Relaxed structures: TiCu

Films of TiCu with (101) faces were cut to different thicknesses. Each has the bulk's composition, and bare surfaces. The in-plane lattice was held at the bulk's, and all atoms relaxed.

The (101) surface of TiCu (P4/nmm), 8.3 Å film, relaxed in PBE:
12
Lattice="6.6916 0 0 0 3.1247 0 0 0 20.5187" pbc="T T F"
Cu 4.662 1.562 6.59
Ti 2.635 0 7.236
Ti 0.431 1.562 7.851
Cu 5.052 0 8.487
Cu 3.171 1.562 9.272
Ti 1.186 0 9.991
Ti 5.631 1.562 10.528
Cu 3.646 0 11.247
Cu 1.765 1.562 12.032
Ti 6.386 0 12.667
Ti 4.182 1.562 13.283
Cu 2.155 0 13.929

The (101) surface of TiCu (P4/nmm), 8.3 Å film, relaxed in r2SCAN:
12
Lattice="6.6346 0 0 0 3.1016 0 0 0 20.5187" pbc="T T F"
Cu 4.622 1.551 6.656
Ti 2.619 0 7.266
Ti 0.412 1.551 7.857
Cu 5.003 0 8.507
Cu 3.152 1.551 9.284
Ti 1.18 0 9.99
Ti 5.579 1.551 10.529
Cu 3.607 0 11.235
Cu 1.756 1.551 12.012
Ti 6.347 0 12.662
Ti 4.14 1.551 13.253
Cu 2.137 0 13.863

The (101) surface of TiCu (P4/nmm), 11.1 Å film, relaxed in PBE:
16
Lattice="6.6916 0 0 0 3.1247 0 0 0 23.2818" pbc="T T F"
Cu 4.666 1.562 6.594
Ti 2.645 0 7.246
Ti 0.425 1.562 7.836
Cu 5.063 0 8.493
Cu 3.18 1.562 9.287
Ti 1.194 0 9.978
Ti 5.645 1.562 10.552
Cu 3.624 0 11.267
Cu 1.734 1.562 12.015
Ti 6.405 0 12.73
Ti 4.164 1.562 13.304
Cu 2.178 0 13.995
Cu 0.295 1.562 14.789
Ti 4.933 0 15.446
Ti 2.713 1.562 16.036
Cu 0.692 0 16.688

The (101) surface of TiCu (P4/nmm), 11.1 Å film, relaxed in r2SCAN:
16
Lattice="6.6346 0 0 0 3.1016 0 0 0 23.2818" pbc="T T F"
Cu 4.625 1.551 6.669
Ti 2.627 0 7.286
Ti 0.407 1.551 7.858
Cu 5.01 0 8.522
Cu 3.159 1.551 9.312
Ti 1.188 0 9.994
Ti 5.589 1.551 10.559
Cu 3.585 0 11.268
Cu 1.727 1.551 12.014
Ti 6.358 0 12.723
Ti 4.124 1.551 13.288
Cu 2.153 0 13.97
Cu 0.302 1.551 14.76
Ti 4.906 0 15.424
Ti 2.685 1.551 15.996
Cu 0.687 0 16.613

The (101) surface of TiCu (P4/nmm), 13.8 Å film, relaxed in PBE:
20
Lattice="6.6916 0 0 0 3.1247 0 0 0 26.0449" pbc="T T F"
Cu 4.662 1.562 6.59
Ti 2.642 0 7.248
Ti 0.424 1.562 7.84
Cu 5.058 0 8.488
Cu 3.175 1.562 9.292
Ti 1.192 0 9.984
Ti 5.638 1.562 10.544
Cu 3.63 0 11.274
Cu 1.74 1.562 12.027
Ti 6.41 0 12.718
Ti 4.18 1.562 13.327
Cu 2.158 0 14.018
Cu 0.269 1.562 14.771
Ti 4.953 0 15.501
Ti 2.707 1.562 16.061
Cu 0.724 0 16.753
Cu 5.533 1.562 17.557
Ti 3.475 0 18.205
Ti 1.257 1.562 18.797
Cu 5.929 0 19.455

The (101) surface of TiCu (P4/nmm), 13.8 Å film, relaxed in r2SCAN:
20
Lattice="6.6346 0 0 0 3.1016 0 0 0 26.0449" pbc="T T F"
Cu 4.621 1.551 6.677
Ti 2.623 0 7.299
Ti 0.404 1.551 7.873
Cu 5.005 0 8.529
Cu 3.155 1.551 9.325
Ti 1.187 0 10.011
Ti 5.582 1.551 10.565
Cu 3.589 0 11.283
Cu 1.731 1.551 12.038
Ti 6.364 0 12.727
Ti 4.136 1.551 13.318
Cu 2.134 0 14.007
Cu 0.277 1.551 14.762
Ti 4.918 0 15.48
Ti 2.679 1.551 16.034
Cu 0.711 0 16.72
Cu 5.495 1.551 17.516
Ti 3.462 0 18.172
Ti 1.243 1.551 18.746
Cu 5.879 0 19.368

The (101) surface of TiCu (P4/nmm), 16.6 Å film, relaxed in PBE:
24
Lattice="6.6916 0 0 0 3.1247 0 0 0 28.8081" pbc="T T F"
Cu 4.666 1.562 6.594
Ti 2.644 0 7.245
Ti 0.427 1.562 7.841
Cu 5.062 0 8.492
Cu 3.177 1.562 9.288
Ti 1.193 0 9.985
Ti 5.641 1.562 10.548
Cu 3.628 0 11.266
Cu 1.738 1.562 12.031
Ti 6.41 0 12.725
Ti 4.172 1.562 13.317
Cu 2.163 0 14.026
Cu 0.276 1.562 14.782
Ti 4.959 0 15.491
Ti 2.721 1.562 16.083
Cu 0.702 0 16.777
Cu 5.503 1.562 17.542
Ti 3.49 0 18.26
Ti 1.247 1.562 18.823
Cu 5.954 0 19.52
Cu 4.069 1.562 20.316
Ti 2.012 0 20.967
Ti 6.487 1.562 21.563
Cu 4.465 0 22.214

The (101) surface of TiCu (P4/nmm), 16.6 Å film, relaxed in r2SCAN:
24
Lattice="6.6346 0 0 0 3.1016 0 0 0 28.8081" pbc="T T F"
Cu 4.625 1.551 6.693
Ti 2.627 0 7.308
Ti 0.409 1.551 7.886
Cu 5.011 0 8.544
Cu 3.157 1.551 9.334
Ti 1.187 0 10.024
Ti 5.585 1.551 10.58
Cu 3.588 0 11.29
Cu 1.73 1.551 12.052
Ti 6.365 0 12.744
Ti 4.13 1.551 13.322
Cu 2.138 0 14.022
Cu 0.281 1.551 14.786
Ti 4.923 0 15.486
Ti 2.689 1.551 16.064
Cu 0.689 0 16.756
Cu 5.465 1.551 17.518
Ti 3.468 0 18.228
Ti 1.231 1.551 18.784
Cu 5.897 0 19.474
Cu 4.043 1.551 20.264
Ti 2.009 0 20.923
Ti 6.427 1.551 21.5
Cu 4.428 0 22.115
